Computed properties of TiMnIrNi (P42/mmc)

TiMnIrNi was derived from TiMnIrCo (F-43m) by replacing Co by Ru, then rearranging the Ti and Mn atoms into a pattern of space group P42/mmc, then replacing Ru by Ni.

r2SCAN: meta-GGA DFT, gave the structure
PBEsol: plane-wave DFT, relaxed for itself
PET-OMat-S: machine-learned potential, relaxed for itself

Computing times, on virtual CPUs of a shared Intel Xeon server
Method | k-points | One run
r2SCAN | 10×10×7 | 3.4 min on 1 CPU
PBEsol | 10×10×7 | 3 min on 1 CPU
r2SCAN+rVV10 | 10×10×7 | 2.6 min on 1 CPU
PET-OMat-S | n/a | under 1 s on 1 CPU
PBEsol+DMFT (w2dynamics) | 10×10×6 | not given
One run is the wall time to compute the 8-atom cell from scratch, at fixed geometry with those k-points, plus any analysis of its bands, orbitals and charges, which differs between methods. DMFT's k-points and times are for primitive cells, which can have fewer atoms, and one run covers its bands and all the iterations of its loop.

The cell's proportions changed by 31% as it relaxed. r2SCAN tends to overstate a metal's moments. The formation energy's elemental references include antiferromagnetic fcc Mn. Bulk TiMnIrNi was computed with parallel spins. At its relaxed geometry under PBEsol, the lower of two antiparallel starts ends about 15 meV per magnetic atom higher, and no other order was tried. That test may not hold for r2SCAN, which finds much larger moments.

The crystal is tetragonal (P42/mmc). Its primitive cell in POSCAR format:
TiMnIrNi
1.0
2.7886 2.7886 0
-2.7886 2.7886 0
0 0 6.9596
Ti Mn Ni Ir
2 2 2 2
Direct
0 0 0
0 0 0.5
0.5 0.5 0.5
0.5 0.5 0
0.5 0 0.75
0 0.5 0.25
0.5 0 0.25
0 0.5 0.75

Formation energy (eV/atom): r2SCAN gives −0.580, PBEsol gives −0.462, PET-OMat-S gives −0.490
Spin moment per atom (μB): r2SCAN gives 0.96, PBEsol gives 0.57
Volume per atom (Å³): r2SCAN gives 13.53, PBEsol gives 12.68, PET-OMat-S gives 13.36
Bulk modulus (GPa): r2SCAN gives 197, PBEsol gives 214, PET-OMat-S gives 168

It has no band gap in r2SCAN. The hybrid HSE06 in a DFT program has no result, as its electronic state failed the program's own checks. The hybrid HSE03 in a DFT program has no result, as its electronic state failed the program's own checks. Dynamical mean-field theory (PBEsol+DMFT in w2dynamics; U = 6 eV and J = 0.76 eV on Mn d; U = 8.5 eV and J = 0.93 eV on Ni d; U = 3.7 eV and J = 0.57 eV on Ti d) describes the paramagnet at 600 K. Such results depend on U and J. The paramagnet is a bad metal, in which d electrons of Mn scatter too strongly to form quasiparticles, so it has no mass enhancement. It has unscreened d moments of up to 3.2 μB.

At 0 K, PBEsol finds no imaginary vibration at the zone centre.